Crystal record: HfScNi2Al10 (I4/mmm)

This crystal was modelled from HfNiAl5 (P4/mmm) by replacing 50% of the Hf by Sc in an ordered pattern.

r2SCAN: meta-GGA DFT (VASP), gave the structure
HSE06: hybrid DFT (VASP), at the r2SCAN geometry
PET-OMat-S: machine-learned potential, relaxed for itself

Computing times, on virtual CPUs of a shared Intel Xeon server
Method | k-points | One run
r2SCAN (VASP) | 6×6×6 | not given
r2SCAN (GPAW) | 6×6×6 | 5.4 min on 8 CPUs
MS-PBEl (VASP) | 6×6×6 | not given
LAK (VASP) | 6×6×6 | not given
HSE06 (VASP) | 6×6×6 | not given
PET-OMat-S | n/a | under 1 s on 1 CPU
PBEsol+DMFT (w2dynamics) | 6×6×6 | not given
One run is the wall time to compute the 14-atom cell from scratch, at fixed geometry with those k-points, plus any analysis of its bands, orbitals and charges, which differs between methods. HSE06 (VASP) takes its exact exchange from every second k-point along each axis. DMFT's k-points and times are for primitive cells, which can have fewer atoms, and one run covers its bands and all the iterations of its loop.

The properties listed below are for a state with no moment on Ni. HSE06 tends to make a metal's bands too wide and its moments too large, so a GGA is often nearer to measurement. The density of states is a broadened average over interpolated bands, and can be 20% or more from the value at the Fermi level itself.

Property | r2SCAN | HSE06 | PET-OMat-S
Formation energy (eV/atom) | −0.486 | n/a | −0.451
Volume per atom (Å³) | 15.94 | n/a | 16.25
Bulk modulus (GPa) | n/a | n/a | 101
Density of states within 0.4 eV of E_F (states/eV per atom) | 0.32 | 0.26 | n/a

It has no band gap in r2SCAN. It has none in HSE06 either. Dynamical mean-field theory (PBEsol+DMFT in w2dynamics; U = 8.5 eV and J = 0.93 eV on Ni d) describes the paramagnet at 600 K. Such results depend on U and J. The paramagnet is a Fermi liquid. It has a mass enhancement of 1.0 and no large unscreened d moment.

At 0 K, PET-OMat-S finds no imaginary vibration in a supercell of 56 atoms.

The crystal is tetragonal (I4/mmm). Its primitive cell in extended XYZ format, in Å:
14
Lattice="-4.1014 4.1014 0 -4.1014 -4.1014 0 4.1014 0 6.6339" pbc="T T T"
Al -2.051 -2.051 0
Al -2.051 2.051 0
Al -4.101 -2.056 1.999
Al -4.101 2.056 1.999
Al 0 2.056 4.635
Al 0 -2.056 4.635
Al -6.158 0 1.999
Al -2.045 0 1.999
Al 2.056 0 4.635
Al -2.056 0 4.635
Ni 0 0 3.325
Ni -4.101 0 3.309
Sc 0 0 0
Hf -4.101 0 0